Trigonal Zr2Pt2SnSi from first principles

Zr2Pt2SnSi was derived from Zr2Pt2GeSi (R3m; itself made from TiPtGe by substitution) by replacing Ge by Sn.

r2SCAN: meta-GGA DFT (VASP), gave the structure
HSE06: hybrid DFT (VASP), at the r2SCAN geometry

Computing times, on virtual CPUs of a shared Intel Xeon server
Method | k-points | One run
r2SCAN (VASP) | 7×7×7 | not given
GLLB-SC (GPAW) | 7×7×7 | 3 min on 2 CPUs
HLE17 (VASP) | 7×7×7 | not given
HSE06 (VASP) | 4×4×4 | not given
HSEsol (VASP) | 4×4×4 | not given
One run is the wall time to compute the 6-atom cell from scratch, at fixed geometry with those k-points, plus any analysis of its bands, orbitals and charges, which differs between methods.

Spin-orbit coupling is left out of the gap, though the crystal holds Pt. A mobility here is the drift mobility that phonons alone allow, with no impurities, defects or alloy disorder; a Hall mobility can be 0.6 to 2 times that. It is from the Boltzmann equation at the r2SCAN geometry, with bands fitted to a separate HSE06 run and spin–orbit coupling added. The phonons and couplings are PBEsol's, as the program for them takes no meta-GGA. The phonons are adjusted to match the speeds of sound and zone-centre vibrations of r2SCAN (VASP), and PBEsol's permittivity is lowered by a rule tuned to measured ones. In tests with r2SCAN the mobility was 0.7 to 1.2 times the highest measured one for the purest crystals (Si, Ge, GaAs and InP). Across 33 crystals this ratio was typically 1.3, as it was with PBEsol, and between 0.8 and 5 in four cases out of five. A change of under about 10% can be numerical.

The crystal is trigonal (R3m). Its primitive cell in extended XYZ format, in Å:
6
Lattice="4.4145 0 0 -2.2072 -3.823 0 0 2.5487 -7.2282" pbc="T T T"
Si 2.207 -1.274 -1.788
Sn 0 0 -5.416
Zr 0 0 -0.049
Zr 0 -2.549 -3.556
Pt 0 0 -2.65
Pt 2.207 1.274 -6.418

Band gap (eV): r2SCAN gives 1.22, HSE06 gives 1.44
Formation energy (eV/atom): r2SCAN gives −1.137
Volume per atom (Å³): r2SCAN gives 20.33
Electron mobility at 300 K (mean over directions), in cm²/(V s): r2SCAN gives 74.3

In r2SCAN the gap is indirect; the valence edge is mainly Zr d and Pt p; the conduction edge is mainly Pt d and Zr d. HLE17 in the program VASP disagrees on the band gap, giving 0.85 eV.

At 0 K, r2SCAN finds no imaginary vibration at the zone centre.